Relaxed structures from a DFT study of As on O's site in ZrO2 (P42/nmc)

They can include metastable forms and reference structures, such as a clean host or a free molecule. Learned potentials proposed many of the starting structures, and made any amorphous part.

A periodic cell (AsO95Zr48, charge +1), relaxed in r2SCAN:
144
Lattice="0 -7.2017 10.4544 7.2017 -10.8025 0 7.2017 10.8025 0" pbc="T T T"
O 4.523 -6.305 0.305
O 8.215 -6.255 0.279
O 4.669 -2.787 0.303
O 8.179 -2.69 0.296
O 11.719 -2.715 0.317
O 4.675 0.896 0.26
O 8.163 0.891 0.301
O 11.747 0.897 0.285
O 8.162 4.476 0.327
O 4.684 4.564 0.327
O 8.213 8.044 0.273
As 1.296 0.884 0.414
Zr 8.067 -4.429 1.338
Zr 4.428 -0.943 1.28
Zr 11.62 -0.919 1.328
Zr 4.428 2.727 1.3
Zr 11.609 2.715 1.344
Zr 4.45 -4.526 1.357
Zr 11.667 -4.491 1.366
Zr 8.042 -0.904 1.351
Zr 8.035 2.688 1.366
Zr 8.059 6.221 1.357
Zr 7.87 -7.771 1.525
Zr 0.656 -1.249 1.538
O 9.827 -8.011 2.335
O 2.629 -1.057 2.308
O 9.859 -4.551 2.378
O 2.652 -4.486 2.366
O 6.276 -4.536 2.372
O 6.257 -0.905 2.366
O 9.861 -0.926 2.377
O 6.252 2.662 2.38
O 9.851 2.679 2.366
O 6.271 6.27 2.392
O 6.149 -8.026 2.51
O 13.336 -1.004 2.518
O 8.014 -9.94 2.916
O 4.411 -6.263 2.909
O 11.632 -2.79 2.942
O 4.484 -2.728 2.893
O 8.06 -2.718 2.894
O 4.399 0.875 2.86
O 8.053 0.871 2.901
O 11.663 0.891 2.879
O 4.48 4.476 2.928
O 8.035 -6.244 3.002
O 0.816 -2.793 2.99
O 8.057 4.48 2.965
Zr 2.694 -2.671 3.935
Zr 6.252 -2.687 3.926
Zr 2.618 0.927 3.91
Zr 6.213 0.885 3.901
Zr 9.857 0.871 3.928
Zr 6.22 -9.897 3.988
Zr 2.652 -6.288 3.995
Zr 6.178 -6.268 3.997
Zr 9.89 -6.303 3.962
Zr 9.851 -2.726 3.962
Zr 13.39 -2.719 4.039
Zr 6.246 4.481 3.979
O 9.854 2.672 4.939
O 6.274 -11.689 5.039
O 6.275 -8.084 5.032
O 9.876 -8.11 4.971
O 2.644 -4.471 4.962
O 6.252 -4.469 5.002
O 9.927 -4.51 5.007
O 13.516 -4.529 5.037
O 2.676 -0.857 4.95
O 6.274 -0.914 4.969
O 9.946 -0.932 4.984
O 6.351 2.669 4.995
O 4.495 -9.897 5.494
O 8.073 -9.886 5.519
O 4.468 -6.289 5.475
O 11.723 -6.328 5.527
O 0.885 -2.65 5.53
O 4.448 -2.677 5.488
O 8.115 -2.707 5.508
O 8.134 0.832 5.495
O 4.529 0.919 5.506
O 8.088 -6.286 5.553
O 11.746 -2.727 5.558
O 8.132 4.498 5.704
Zr 4.588 -8.101 6.545
Zr 4.581 -4.472 6.539
Zr 0.956 -4.412 6.528
Zr 4.558 -0.89 6.534
Zr 8.161 2.6 6.504
Zr 8.142 -11.649 6.572
Zr 8.137 -8.097 6.561
Zr 11.766 -8.116 6.586
Zr 8.152 -4.493 6.569
Zr 11.762 -4.534 6.6
Zr 8.162 -0.947 6.572
Zr 11.758 -0.887 6.553
O 2.75 -7.885 7.495
O 2.751 -4.683 7.521
O 6.341 -11.735 7.62
O 9.963 -11.675 7.58
O 6.37 -8.228 7.616
O 9.93 -8.142 7.59
O 9.926 -4.464 7.608
O 6.376 -4.349 7.585
O 6.349 -0.858 7.582
O 9.963 -0.921 7.601
O 6.39 2.866 7.635
O 13.593 -4.67 7.655
O 4.823 -6.283 7.98
O 8.175 -13.564 8.121
O 4.535 -9.929 8.079
O 8.14 -6.299 8.119
O 11.649 -6.295 8.115
O 11.79 -2.774 8.146
O 4.54 -2.674 8.09
O 4.59 0.964 8.135
O 8.182 0.969 8.106
O 8.161 -9.973 8.154
O 8.164 -2.626 8.164
O 1.012 -6.309 8.976
Zr 3.109 -6.299 9.06
Zr 6.372 -13.506 9.182
Zr 2.776 -9.975 9.167
Zr 6.332 -9.924 9.163
Zr 9.963 -9.901 9.165
Zr 9.894 -6.304 9.185
Zr 13.359 -6.304 9.244
Zr 6.338 -2.702 9.171
Zr 9.97 -2.721 9.171
Zr 2.776 -2.65 9.158
Zr 6.379 0.892 9.171
Zr 6.429 -6.319 9.255
O 3.194 -8.196 9.981
O 3.17 -4.411 10.015
O 6.422 -11.743 10.203
O 9.991 -11.696 10.209
O 6.414 -8.132 10.215
O 9.967 -8.096 10.206
O 6.423 -4.493 10.202
O 9.964 -4.517 10.213
O 6.416 -0.865 10.193
O 9.99 -0.928 10.215
O 6.328 -15.256 10.309
O 13.513 -8.166 10.307

A periodic cell (AsO95Zr48, charge +3), relaxed in r2SCAN:
144
Lattice="0 -7.2017 10.4544 7.2017 -10.8025 0 7.2017 10.8025 0" pbc="T T T"
O 4.638 0.95 0.137
O 8.118 -2.675 0.239
O 8.109 0.877 0.245
O 11.783 0.891 0.232
O 8.144 7.844 0.181
O 4.673 -6.411 0.266
O 8.091 -6.15 0.261
O 4.408 -2.662 0.253
O 11.813 -2.656 0.296
O 4.433 4.431 0.266
O 8.164 4.466 0.254
As 2.038 0.474 1.078
Zr 4.482 -4.549 1.246
Zr 11.685 -4.52 1.306
Zr 8.05 -4.394 1.35
Zr 4.614 -0.9 1.256
Zr 8.108 -0.899 1.307
Zr 11.612 -0.882 1.3
Zr 4.441 2.669 1.298
Zr 8.051 2.662 1.319
Zr 8.056 -7.796 1.411
Zr 0.531 -1.433 1.387
Zr 11.65 2.658 1.361
Zr 8.088 6.13 1.379
O 2.518 -0.927 2.16
O 2.689 -4.481 2.344
O 9.85 -4.527 2.344
O 6.322 -0.875 2.348
O 6.237 2.677 2.34
O 6.265 -8.03 2.389
O 9.911 -7.893 2.406
O 6.244 -4.419 2.356
O 9.886 -0.881 2.376
O 9.872 2.705 2.359
O 6.301 6.305 2.356
O 13.343 -0.96 2.477
O 4.451 -6.268 2.846
O 8.117 -9.783 2.911
O 8.037 -6.249 2.874
O 11.64 -2.797 2.911
O 8.08 -2.671 2.865
O 4.439 -2.548 2.856
O 4.435 0.845 2.858
O 8.08 0.925 2.87
O 11.69 0.944 2.873
O 8.072 4.467 2.898
O 4.519 4.594 2.894
O 0.839 -2.78 2.958
Zr 2.69 -6.322 3.946
Zr 6.221 -6.293 3.929
Zr 9.915 -6.248 3.916
Zr 6.245 -2.66 3.908
Zr 9.86 -2.686 3.933
Zr 6.268 0.926 3.911
Zr 9.875 0.907 3.935
Zr 6.28 -9.898 3.951
Zr 2.688 -2.76 3.956
Zr 13.392 -2.73 4.015
Zr 2.69 0.969 4.037
Zr 6.267 4.505 3.954
O 6.258 -4.469 4.947
O 2.666 -0.896 4.894
O 6.347 -11.697 5.004
O 6.302 -8.095 4.979
O 9.89 -8.048 5.008
O 2.718 -4.513 4.956
O 9.901 -4.455 4.991
O 13.498 -4.522 5.027
O 6.266 -0.863 4.955
O 9.898 -0.896 4.982
O 6.275 2.706 4.973
O 9.915 2.688 4.965
O 4.506 -6.304 5.426
O 4.539 -9.917 5.473
O 8.123 -9.881 5.509
O 8.079 -6.267 5.475
O 11.676 -6.282 5.485
O 0.913 -2.725 5.533
O 4.484 -2.672 5.455
O 8.067 -2.673 5.473
O 11.737 -2.681 5.516
O 4.45 0.926 5.489
O 8.099 0.92 5.481
O 8.119 4.5 5.556
Zr 8.109 -11.703 6.527
Zr 4.569 -8.111 6.497
Zr 8.121 -8.061 6.532
Zr 11.699 -8.076 6.541
Zr 4.59 -4.478 6.465
Zr 8.128 -4.476 6.506
Zr 11.698 -4.489 6.55
Zr 4.518 -0.886 6.522
Zr 8.128 -0.885 6.519
Zr 0.884 -4.49 6.579
Zr 11.733 -0.884 6.571
Zr 8.123 2.69 6.568
O 2.771 -8.008 7.54
O 2.766 -4.527 7.515
O 6.328 -11.733 7.609
O 9.92 -11.722 7.553
O 6.343 -8.133 7.594
O 9.903 -8.114 7.602
O 9.9 -4.479 7.594
O 13.479 -4.526 7.638
O 6.357 -4.432 7.557
O 6.323 -0.834 7.568
O 9.915 -0.813 7.588
O 6.292 2.746 7.588
O 4.661 -6.257 7.95
O 8.133 -13.563 8.13
O 4.523 -9.888 8.084
O 8.123 -9.944 8.107
O 8.135 -6.295 8.081
O 11.673 -6.3 8.074
O 4.531 -2.69 8.077
O 11.722 -2.695 8.115
O 8.14 -2.627 8.095
O 4.509 0.905 8.1
O 8.131 0.984 8.107
O 0.93 -6.29 8.243
Zr 2.887 -6.194 8.865
Zr 2.738 -9.972 9.137
Zr 6.326 -9.915 9.119
Zr 9.908 -9.897 9.127
Zr 9.895 -6.308 9.145
Zr 13.444 -6.331 9.091
Zr 9.922 -2.763 9.133
Zr 2.747 -2.665 9.147
Zr 6.329 -2.724 9.11
Zr 6.298 0.823 9.113
Zr 6.339 -13.535 9.178
Zr 6.363 -6.294 9.158
O 2.682 -7.929 10.117
O 2.563 -4.52 10.139
O 6.652 -15.448 10.24
O 6.236 -11.672 10.193
O 10.004 -11.664 10.177
O 6.286 -8.121 10.214
O 9.936 -8.1 10.219
O 13.668 -8.105 10.223
O 6.402 -4.481 10.171
O 9.946 -4.534 10.212
O 6.209 -0.968 10.18
O 10.074 -0.981 10.157

A periodic cell (AsO95Zr48, atomic moments summing to 0.7 μB), relaxed in r2SCAN:
144
Lattice="0 -7.2017 10.4544 7.2017 -10.8025 0 7.2017 10.8025 0" pbc="T T T"
O 4.546 -6.328 0.283
O 8.208 -6.241 0.265
O 4.64 -2.775 0.301
O 8.168 -2.694 0.297
O 11.743 -2.687 0.314
O 4.696 0.908 0.279
O 8.148 0.891 0.297
O 11.716 0.91 0.256
O 8.145 4.491 0.279
O 4.666 4.561 0.315
O 8.202 8.069 0.282
As 1.355 0.868 0.436
Zr 4.411 -0.914 1.247
Zr 4.449 -4.527 1.334
Zr 8.049 -4.434 1.335
Zr 8.021 -0.897 1.339
Zr 11.594 -0.872 1.294
Zr 4.4 2.714 1.265
Zr 8.013 2.696 1.324
Zr 11.595 2.696 1.322
Zr 8.045 6.238 1.321
Zr 11.643 -4.482 1.351
Zr 7.863 -7.779 1.473
Zr 0.633 -1.219 1.557
O 9.797 -8.046 2.316
O 2.635 -4.507 2.342
O 2.63 -1.082 2.292
O 9.831 2.672 2.338
O 9.833 -4.57 2.363
O 6.265 -4.546 2.364
O 6.232 -0.916 2.356
O 9.848 -0.938 2.363
O 6.23 2.655 2.351
O 6.262 6.261 2.365
O 6.153 -8.065 2.474
O 13.281 -1.033 2.504
O 4.406 -6.283 2.887
O 4.469 -2.769 2.894
O 8.042 -2.72 2.886
O 4.374 0.863 2.862
O 8.028 0.863 2.9
O 11.63 0.889 2.87
O 4.449 4.472 2.913
O 8.032 4.461 2.881
O 7.978 -10.075 3.042
O 8.014 -6.272 2.981
O 11.603 -2.851 2.954
O 0.797 -2.792 2.992
Zr 2.622 -6.298 3.932
Zr 9.867 -6.313 3.948
Zr 2.678 -2.71 3.924
Zr 6.236 -2.677 3.919
Zr 2.597 0.88 3.937
Zr 6.184 0.895 3.885
Zr 9.824 0.887 3.932
Zr 6.238 4.47 3.926
Zr 6.182 -9.932 3.997
Zr 6.17 -6.289 3.977
Zr 9.827 -2.721 3.952
Zr 13.366 -2.749 4.028
O 2.666 -4.507 4.937
O 9.873 2.69 4.911
O 6.255 -11.727 5.042
O 6.271 -8.11 5.015
O 9.836 -8.13 4.954
O 13.435 -4.562 5.01
O 6.259 -4.48 4.978
O 9.873 -4.513 4.991
O 2.646 -0.912 4.955
O 6.274 -0.891 4.958
O 9.893 -0.922 4.968
O 6.275 2.675 4.971
O 4.475 -9.917 5.491
O 4.489 -6.3 5.463
O 8.061 -6.304 5.545
O 11.638 -6.338 5.514
O 0.85 -2.724 5.547
O 4.469 -2.677 5.476
O 8.083 -2.7 5.502
O 11.689 -2.726 5.543
O 4.473 0.897 5.49
O 8.118 0.892 5.513
O 8.081 4.491 5.505
O 8.068 -9.914 5.58
Zr 4.581 -8.111 6.517
Zr 4.576 -4.482 6.506
Zr 4.532 -0.899 6.545
Zr 8.124 -0.91 6.536
Zr 8.109 2.686 6.528
Zr 8.113 -11.719 6.563
Zr 8.108 -8.109 6.561
Zr 11.703 -8.133 6.55
Zr 0.903 -4.517 6.554
Zr 8.115 -4.501 6.55
Zr 11.692 -4.538 6.56
Zr 11.726 -0.906 6.572
O 2.75 -8.002 7.453
O 2.755 -4.57 7.474
O 6.324 -11.761 7.615
O 9.928 -11.701 7.573
O 6.336 -8.205 7.611
O 9.905 -8.113 7.584
O 9.894 -4.493 7.599
O 13.488 -4.529 7.612
O 6.341 -4.386 7.576
O 9.906 -0.884 7.58
O 6.332 -0.828 7.566
O 6.295 2.749 7.596
O 4.723 -6.29 7.985
O 8.149 -13.573 8.135
O 4.535 -9.963 8.075
O 8.109 -6.301 8.124
O 11.679 -6.292 8.111
O 11.713 -2.702 8.128
O 4.547 -2.639 8.077
O 8.134 -2.639 8.124
O 4.529 0.923 8.124
O 8.146 0.999 8.128
O 8.133 -9.965 8.167
O 0.914 -6.285 8.156
Zr 2.897 -6.293 8.907
Zr 6.319 -13.501 9.145
Zr 2.755 -9.945 9.144
Zr 13.46 -6.296 9.131
Zr 2.764 -2.652 9.133
Zr 6.307 -9.925 9.166
Zr 9.923 -9.902 9.163
Zr 6.356 -6.315 9.224
Zr 9.885 -6.295 9.166
Zr 6.322 -2.685 9.157
Zr 9.918 -2.703 9.159
Zr 6.337 0.915 9.154
O 3.213 -8.163 9.917
O 3.16 -4.425 9.961
O 6.361 -15.294 10.249
O 6.388 -11.737 10.2
O 10.001 -11.685 10.2
O 6.403 -8.132 10.202
O 9.948 -8.097 10.189
O 6.417 -4.482 10.174
O 9.933 -4.502 10.193
O 6.404 -0.858 10.173
O 9.979 -0.921 10.197
O 13.528 -8.105 10.264

A periodic cell (AsO95Zr48, charge +2, atomic moments summing to 0.7 μB), relaxed in r2SCAN:
144
Lattice="0 -7.2017 10.4544 7.2017 -10.8025 0 7.2017 10.8025 0" pbc="T T T"
O 8.192 -6.132 0.228
O 8.162 -2.634 0.247
O 4.604 0.933 0.206
O 11.752 0.946 0.226
O 4.532 -6.282 0.27
O 4.617 -2.749 0.269
O 11.777 -2.646 0.288
O 8.138 0.925 0.263
O 4.559 4.541 0.273
O 8.131 4.49 0.29
O 8.172 8.041 0.264
As 1.24 0.93 0.417
Zr 4.436 -0.918 1.246
Zr 4.448 -4.498 1.327
Zr 11.659 -4.457 1.31
Zr 8.048 -4.343 1.322
Zr 8.042 -0.861 1.326
Zr 11.632 -0.854 1.295
Zr 4.393 2.741 1.296
Zr 11.617 2.756 1.327
Zr 8.05 6.219 1.344
Zr 7.883 -7.654 1.447
Zr 8.024 2.713 1.35
Zr 0.696 -1.258 1.576
O 9.767 -8.069 2.316
O 9.846 -4.525 2.333
O 2.649 -1.081 2.291
O 6.251 -0.88 2.337
O 9.87 -0.901 2.345
O 9.852 2.687 2.339
O 2.647 -4.493 2.35
O 6.27 -4.506 2.354
O 6.23 2.668 2.354
O 6.253 6.229 2.357
O 6.192 -8.014 2.455
O 13.329 -1.035 2.496
O 4.384 0.885 2.829
O 11.676 0.909 2.836
O 8.003 -10.069 2.894
O 4.416 -6.268 2.876
O 11.622 -2.816 2.917
O 4.486 -2.728 2.871
O 8.056 -2.677 2.861
O 8.049 0.89 2.87
O 4.444 4.455 2.883
O 8.05 4.471 2.94
O 8.036 -6.207 2.968
O 0.808 -2.81 2.969
Zr 9.877 -6.278 3.945
Zr 2.707 -2.667 3.922
Zr 6.248 -2.671 3.91
Zr 9.851 -2.7 3.929
Zr 2.608 0.936 3.898
Zr 6.205 0.902 3.873
Zr 9.86 0.886 3.898
Zr 6.223 4.498 3.941
Zr 6.228 -9.895 3.961
Zr 2.651 -6.276 3.968
Zr 6.18 -6.257 3.973
Zr 13.369 -2.701 4.02
O 9.866 -8.09 4.942
O 2.661 -0.856 4.93
O 6.255 -0.89 4.947
O 9.852 2.683 4.918
O 6.259 -11.678 5.024
O 6.254 -8.077 4.991
O 2.642 -4.462 4.955
O 6.241 -4.456 4.982
O 9.907 -4.49 4.979
O 13.498 -4.518 5.002
O 9.928 -0.913 4.958
O 6.322 2.682 4.976
O 4.457 -6.274 5.444
O 4.475 -9.888 5.459
O 8.066 -9.87 5.483
O 8.067 -6.273 5.52
O 11.702 -6.307 5.477
O 4.443 -2.66 5.468
O 8.089 -2.687 5.477
O 11.724 -2.702 5.523
O 0.867 -2.642 5.504
O 4.497 0.935 5.472
O 8.113 0.851 5.464
O 8.117 4.513 5.677
Zr 8.127 -11.64 6.546
Zr 4.559 -8.093 6.498
Zr 8.117 -8.084 6.529
Zr 11.747 -8.096 6.546
Zr 4.556 -4.458 6.515
Zr 8.121 -4.474 6.536
Zr 0.941 -4.397 6.503
Zr 4.535 -0.866 6.51
Zr 8.127 -0.925 6.544
Zr 11.728 -0.867 6.532
Zr 8.13 2.617 6.472
Zr 11.729 -4.512 6.552
O 2.718 -7.848 7.469
O 2.731 -4.677 7.521
O 6.317 -11.709 7.598
O 9.948 -11.658 7.556
O 6.344 -8.209 7.573
O 9.911 -8.133 7.551
O 13.565 -4.664 7.608
O 6.355 -4.363 7.571
O 9.899 -4.441 7.579
O 6.32 -0.855 7.569
O 9.928 -0.897 7.578
O 6.371 2.914 7.615
O 4.791 -6.274 7.948
O 8.156 -13.544 8.095
O 4.495 -9.891 8.051
O 8.136 -9.949 8.116
O 8.122 -6.291 8.086
O 11.603 -6.273 8.053
O 11.765 -2.75 8.107
O 4.505 -2.7 8.076
O 8.134 -2.618 8.131
O 4.589 1.005 8.107
O 8.147 0.996 8.09
O 0.989 -6.279 9.021
Zr 3.101 -6.315 9.01
Zr 6.342 -13.437 9.144
Zr 6.303 -9.877 9.123
Zr 9.943 -9.852 9.114
Zr 6.314 -2.679 9.138
Zr 9.946 -2.702 9.137
Zr 2.743 -9.964 9.152
Zr 6.416 -6.27 9.217
Zr 9.865 -6.265 9.16
Zr 13.303 -6.241 9.155
Zr 2.755 -2.63 9.158
Zr 6.355 0.941 9.187
O 3.107 -8.166 9.982
O 2.902 -4.46 10.098
O 6.367 -11.682 10.184
O 10.024 -11.633 10.16
O 6.362 -8.087 10.188
O 9.971 -8.057 10.175
O 6.372 -4.467 10.19
O 9.95 -4.487 10.191
O 6.345 -0.861 10.177
O 9.969 -0.917 10.195
O 6.36 -15.218 10.258
O 13.594 -8.053 10.311

A periodic cell (AsO95Zr48, charge +5), relaxed in r2SCAN:
144
Lattice="0 -7.2017 10.4544 7.2017 -10.8025 0 7.2017 10.8025 0" pbc="T T T"
O 4.484 0.891 0.208
O 8.094 0.893 0.227
O 4.679 -6.372 0.318
O 8.23 -6.083 0.253
O 4.374 -2.643 0.28
O 8.198 -2.621 0.273
O 11.906 -2.631 0.332
O 4.397 4.437 0.268
O 8.181 4.411 0.278
O 8.22 7.884 0.254
O 12.211 0.901 0.383
As 6.648 -9.885 1.125
Zr 8.274 -7.759 1.333
Zr 4.484 -4.466 1.292
Zr 11.693 -4.545 1.29
Zr 1.054 -1.242 1.311
Zr 4.481 -0.875 1.323
Zr 7.986 -0.859 1.344
Zr 7.986 2.649 1.349
Zr 4.493 2.663 1.309
Zr 8.07 -4.34 1.386
Zr 11.482 -0.983 1.441
Zr 11.469 2.787 1.449
Zr 8.07 6.136 1.38
O 6.287 -8.444 2.171
O 13.501 -0.532 2.183
O 9.972 -7.981 2.423
O 2.69 -4.579 2.391
O 6.273 -4.553 2.409
O 9.892 -4.424 2.377
O 2.744 -0.973 2.417
O 6.236 -0.915 2.396
O 9.749 -0.93 2.437
O 6.236 2.714 2.388
O 6.283 6.382 2.4
O 9.743 2.74 2.451
O 8.151 -9.854 2.918
O 4.514 -6.482 2.918
O 8.041 -6.357 2.87
O 4.483 -2.774 2.891
O 8.03 -2.712 2.914
O 0.845 -2.623 2.876
O 11.717 -2.498 2.932
O 4.453 0.902 2.856
O 8.017 0.897 2.869
O 11.561 0.908 2.913
O 8.027 4.523 2.92
O 4.498 4.615 2.888
Zr 2.654 -6.288 3.988
Zr 9.917 -6.289 3.968
Zr 6.269 -6.151 4.027
Zr 13.476 -2.829 4.032
Zr 2.701 -2.682 3.977
Zr 9.86 -2.669 3.986
Zr 6.242 -2.635 3.954
Zr 2.673 0.895 3.953
Zr 6.231 0.914 3.974
Zr 9.807 0.906 3.973
Zr 6.244 4.474 3.965
Zr 6.275 -9.907 4.085
O 6.289 -11.759 4.929
O 6.288 -8.036 4.909
O 9.826 -8.106 5.01
O 13.458 -4.56 5.033
O 2.679 -4.488 5.019
O 9.878 -4.477 5.003
O 6.274 -4.408 5.045
O 2.606 -0.886 5.005
O 6.27 -0.875 5.017
O 9.929 -0.865 5.031
O 6.236 2.696 4.981
O 9.933 2.689 5.041
O 4.597 -9.902 5.536
O 7.976 -9.905 5.532
O 11.612 -6.319 5.491
O 4.504 -6.244 5.492
O 8.054 -6.243 5.48
O 0.861 -2.743 5.496
O 11.687 -2.722 5.518
O 4.436 -2.649 5.496
O 8.122 -2.648 5.514
O 4.452 0.893 5.499
O 8.079 0.918 5.495
O 8.133 4.483 5.527
Zr 4.52 -8.074 6.51
Zr 8.073 -8.075 6.503
Zr 11.649 -8.122 6.532
Zr 11.647 -4.503 6.547
Zr 8.083 -4.439 6.543
Zr 8.103 -11.729 6.555
Zr 0.952 -4.505 6.578
Zr 4.514 -4.44 6.56
Zr 4.511 -0.883 6.592
Zr 8.11 -0.865 6.587
Zr 11.705 -0.903 6.568
Zr 8.164 2.685 6.58
O 13.486 -4.595 7.542
O 6.287 2.79 7.519
O 6.306 -11.756 7.603
O 9.901 -11.718 7.617
O 2.772 -8.114 7.647
O 6.297 -8.125 7.582
O 9.841 -8.099 7.621
O 6.304 -4.459 7.62
O 9.852 -4.51 7.636
O 6.309 -0.86 7.633
O 9.91 -0.896 7.635
O 2.75 -4.491 7.653
O 8.112 -13.542 8.107
O 4.517 -9.955 8.123
O 8.112 -9.935 8.126
O 0.987 -6.312 8.137
O 4.557 -6.287 8.052
O 8.045 -6.307 8.065
O 11.61 -6.311 8.099
O 11.724 -2.769 8.137
O 4.522 -2.673 8.109
O 8.118 -2.678 8.135
O 8.115 0.933 8.107
O 4.521 0.96 8.132
Zr 13.479 -6.309 8.836
Zr 6.311 -9.896 9.113
Zr 2.822 -6.303 9.066
Zr 9.779 -6.308 9.065
Zr 6.313 -2.726 9.141
Zr 6.321 -13.482 9.184
Zr 2.723 -9.964 9.152
Zr 9.905 -9.85 9.151
Zr 6.295 -6.314 9.163
Zr 9.928 -2.755 9.166
Zr 2.71 -2.635 9.151
Zr 6.315 0.866 9.196
O 6.761 -15.345 10.069
O 6.754 2.733 10.066
O 6.282 -11.633 10.239
O 10.083 -11.608 10.18
O 6.29 -8.115 10.223
O 6.289 -4.511 10.233
O 6.291 -0.976 10.248
O 10.058 -0.998 10.198
O 2.501 -7.998 10.273
O 10.092 -7.996 10.263
O 2.512 -4.611 10.283
O 10.079 -4.619 10.274

A periodic cell (AsO95Zr48, charge +4, atomic moments summing to 0.8 μB), relaxed in r2SCAN:
144
Lattice="0 -7.2017 10.4544 7.2017 -10.8025 0 7.2017 10.8025 0" pbc="T T T"
O 4.478 0.887 0.208
O 8.075 0.887 0.243
O 8.208 7.888 0.25
O 4.602 -6.375 0.284
O 8.252 -6.098 0.263
O 4.388 -2.658 0.279
O 8.135 -2.669 0.268
O 11.874 -2.616 0.307
O 11.837 0.897 0.303
O 4.408 4.437 0.263
O 8.123 4.443 0.269
As 6.688 -9.874 0.936
Zr 4.471 -4.487 1.283
Zr 11.69 -4.53 1.28
Zr 1.055 -1.231 1.305
Zr 4.492 -0.882 1.316
Zr 7.999 -0.886 1.319
Zr 4.513 2.662 1.299
Zr 8.003 2.658 1.323
Zr 8.284 -7.789 1.352
Zr 8.057 -4.371 1.384
Zr 11.468 -0.945 1.391
Zr 11.453 2.749 1.38
Zr 8.071 6.151 1.374
O 6.274 -8.496 2.073
O 13.517 -0.477 2.077
O 9.995 -7.977 2.414
O 2.689 -4.558 2.386
O 6.263 -4.551 2.404
O 9.885 -4.439 2.376
O 2.746 -0.951 2.406
O 6.245 -0.925 2.382
O 9.752 -0.93 2.424
O 6.25 2.726 2.374
O 9.755 2.723 2.432
O 6.287 6.378 2.389
O 4.521 -6.484 2.896
O 8.033 -6.373 2.881
O 4.482 -2.762 2.889
O 8.038 -2.722 2.909
O 0.844 -2.609 2.877
O 11.725 -2.511 2.908
O 4.473 0.903 2.853
O 8.024 0.898 2.867
O 11.576 0.886 2.938
O 8.052 4.527 2.918
O 4.507 4.622 2.878
O 8.163 -9.803 2.975
Zr 6.25 -2.642 3.947
Zr 6.255 4.471 3.946
Zr 6.283 -9.901 4.005
Zr 2.67 -6.3 3.98
Zr 9.93 -6.292 3.956
Zr 6.258 -6.156 4.025
Zr 13.471 -2.834 4.019
Zr 2.701 -2.691 3.97
Zr 9.87 -2.684 3.963
Zr 2.687 0.89 3.957
Zr 6.249 0.909 3.956
Zr 9.817 0.898 3.972
O 6.299 -11.747 4.871
O 6.276 -8.047 4.876
O 9.843 -8.103 5.003
O 13.473 -4.571 5.019
O 2.689 -4.491 5.004
O 9.895 -4.488 4.997
O 6.272 -4.411 5.04
O 2.623 -0.896 5.006
O 6.281 -0.882 5.006
O 9.929 -0.884 5.018
O 6.269 2.692 4.965
O 9.934 2.689 5.018
O 4.581 -9.905 5.529
O 7.998 -9.903 5.545
O 4.509 -6.252 5.49
O 11.632 -6.324 5.464
O 8.053 -6.249 5.491
O 0.859 -2.741 5.498
O 4.439 -2.657 5.493
O 8.131 -2.664 5.503
O 11.704 -2.724 5.497
O 4.462 0.891 5.495
O 8.091 0.908 5.496
O 8.145 4.483 5.528
Zr 8.094 -11.724 6.537
Zr 4.513 -8.095 6.51
Zr 8.083 -8.08 6.509
Zr 11.636 -8.122 6.525
Zr 11.64 -4.513 6.53
Zr 11.694 -0.904 6.539
Zr 0.937 -4.511 6.575
Zr 4.509 -4.45 6.558
Zr 8.088 -4.452 6.55
Zr 4.497 -0.886 6.579
Zr 8.1 -0.881 6.57
Zr 8.136 2.685 6.569
O 13.473 -4.574 7.532
O 6.268 2.775 7.508
O 6.295 -11.737 7.568
O 9.889 -11.72 7.615
O 2.747 -8.098 7.617
O 6.302 -8.11 7.566
O 9.848 -8.118 7.611
O 2.737 -4.493 7.636
O 6.307 -4.474 7.613
O 9.861 -4.483 7.623
O 6.295 -0.875 7.614
O 9.906 -0.892 7.617
O 11.59 -6.304 8.048
O 8.103 -13.53 8.104
O 4.504 -9.925 8.118
O 8.095 -9.936 8.13
O 0.961 -6.302 8.146
O 4.552 -6.288 8.053
O 8.082 -6.299 8.09
O 4.504 -2.681 8.105
O 8.097 -2.669 8.123
O 11.707 -2.745 8.11
O 4.505 0.937 8.112
O 8.107 0.923 8.098
Zr 13.449 -6.311 8.853
Zr 6.298 -13.484 9.149
Zr 2.707 -9.957 9.143
Zr 6.295 -9.909 9.119
Zr 9.89 -9.88 9.13
Zr 2.811 -6.312 9.061
Zr 6.31 -6.312 9.148
Zr 9.825 -6.312 9.123
Zr 6.296 -2.719 9.143
Zr 9.912 -2.731 9.143
Zr 2.693 -2.658 9.156
Zr 6.299 0.861 9.176
O 6.74 2.691 10.035
O 6.712 -15.29 10.054
O 6.258 -11.666 10.224
O 10.079 -11.622 10.178
O 6.285 -8.117 10.205
O 2.51 -8.021 10.247
O 6.282 -4.516 10.22
O 6.259 -0.96 10.235
O 10.026 -0.978 10.192
O 9.961 -8.07 10.254
O 2.516 -4.608 10.263
O 9.946 -4.553 10.256
